Relaxed structures: MnGaGe

In MnGaGe, one Mn atom in 8 was replaced by Sc or Rh. All runs used one cell of 24 atoms, in which the atoms and the lattice relaxed.

Sc substituting for Mn in MnGaGe (P4/nmm), 1 in 8, spin-polarized, relaxed in PBEsol:
{"group": "I-4m2", "cell": {"a": 7.824, "c": 11.78}, "sites": [["Ga", "8i", 0, 0.2507, 0.3548], ["Ga", "8i", 0, 0.2582, 0.8477], ["Ge", "8i", 0, 0.2489, 0.6366], ["Ge", "8i", 0, 0.2579, 0.1445], ["Mn", "2b", 0, 0, 0.5], ["Mn", "4f", 0, 0.5, 0.0006], ["Mn", "8g", 0.2461, 0.2461, 0.5], ["Sc", "2a", 0, 0, 0]]}

Rh substituting for Mn in MnGaGe (P4/nmm), 1 in 8, spin-polarized, relaxed in PBEsol:
{"group": "I-4m2", "cell": {"a": 7.828, "c": 11.434}, "sites": [["Ga", "8i", 0, 0.2488, 0.3528], ["Ga", "8i", 0, 0.2532, 0.8556], ["Ge", "8i", 0, 0.2494, 0.6389], ["Ge", "8i", 0, 0.2566, 0.1359], ["Mn", "2b", 0, 0, 0.5], ["Mn", "4f", 0, 0.5, 0.501], ["Mn", "8g", 0.2451, 0.2451, 0.5], ["Rh", "2a", 0, 0, 0]]}
